Relaxed structures: BaZrO3

In BaZrO3, one Zr atom in 8 was replaced by Cr or Pt. All runs used one cell of 40 atoms, in which the atoms and the lattice relaxed.

Cr substituting for Zr in BaZrO3 (I4/mcm), 1 in 8, spin-polarized, relaxed in PBEsol:
{"group": "I4/m", "cell": {"a": 8.288, "c": 16.59}, "sites": [["Ba", "16i", 0.2433, 0.7554, 0.1218], ["Cr", "2a", 0, 0, 0], ["O", "4e", 0, 0, 0.1147], ["O", "4e", 0, 0, 0.3733], ["O", "8g", 0, 0.5, 0.1246], ["O", "8h", 0.0043, 0.7586, 0], ["O", "8h", 0.006, 0.7498, 0.5], ["O", "16i", 0.0198, 0.2494, 0.2452], ["Zr", "2b", 0, 0, 0.5], ["Zr", "4c", 0, 0.5, 0], ["Zr", "4d", 0, 0.5, 0.25], ["Zr", "4e", 0, 0, 0.2501]]}

Pt substituting for Zr in BaZrO3 (I4/mcm), 1 in 8, relaxed in PBEsol:
{"group": "I4/m", "cell": {"a": 8.298, "c": 16.649}, "sites": [["Ba", "16i", 0.2467, 0.7529, 0.1234], ["O", "4e", 0, 0, 0.1218], ["O", "4e", 0, 0, 0.3738], ["O", "8g", 0, 0.5, 0.1247], ["O", "8h", 0.0068, 0.7545, 0], ["O", "8h", 0.008, 0.7497, 0.5], ["O", "16i", 0.0252, 0.25, 0.2487], ["Pt", "2a", 0, 0, 0], ["Zr", "2b", 0, 0, 0.5], ["Zr", "4c", 0, 0.5, 0], ["Zr", "4d", 0, 0.5, 0.25], ["Zr", "4e", 0, 0, 0.2493]]}
